Computed properties of PdCu3Au (Cm)

PdCu3Au was modelled from PdCu4 (I4/m) by replacing 25% of the Cu by Au in an ordered pattern.

VASP relaxed the cell in r2SCAN, with PBE PAW potentials (Cu, Pd, Au), a 500 eV cutoff, Gaussian smearing of 0.1 eV. A copy was also relaxed with the machine-learned potential PET-OMAD-S.

Computing times, on virtual CPUs of a shared Intel Xeon server
Method | k-points | One run
r2SCAN (VASP) | 12×12×12 | not given
r2SCAN (GPAW) | 12×12×12 | 13 min on 8 CPUs
PET-OMAD-S | n/a | under 1 s on 1 CPU
One run is the wall time to compute the 5-atom cell from scratch, at fixed geometry with those k-points, plus any analysis of its bands, orbitals and charges, which differs between methods.

The density of states is a broadened average over interpolated bands, and can be 20% or more from the value at the Fermi level itself.

The crystal is monoclinic (Cm). Its primitive cell in POSCAR format:
PdCu3Au
1.0
-2.8856 2.9776 1.9063
2.8856 -2.9776 1.9063
2.9765 3.0686 -1.9063
Au Cu Pd
1 3 1
Direct
0.1927 0.4079 0.6006
0.795 0.5942 0.3892
0.6017 0.2031 0.8048
0.4018 0.8037 0.2055
0.0087 0.9911 0.9998

Property | Method and value
Formation energy (eV/atom) | r2SCAN gives −0.091, PET-OMAD-S gives −0.088
Volume per atom (Å³) | r2SCAN gives 13.51, PET-OMAD-S gives 13.19
Bulk modulus (GPa) | PET-OMAD-S gives 163
Density of states within 0.4 eV of E_F (states/eV per atom) | r2SCAN gives 0.31

It has no band gap in r2SCAN.

At 0 K, PET-OMAD-S finds no imaginary vibration in a supercell of 40 atoms.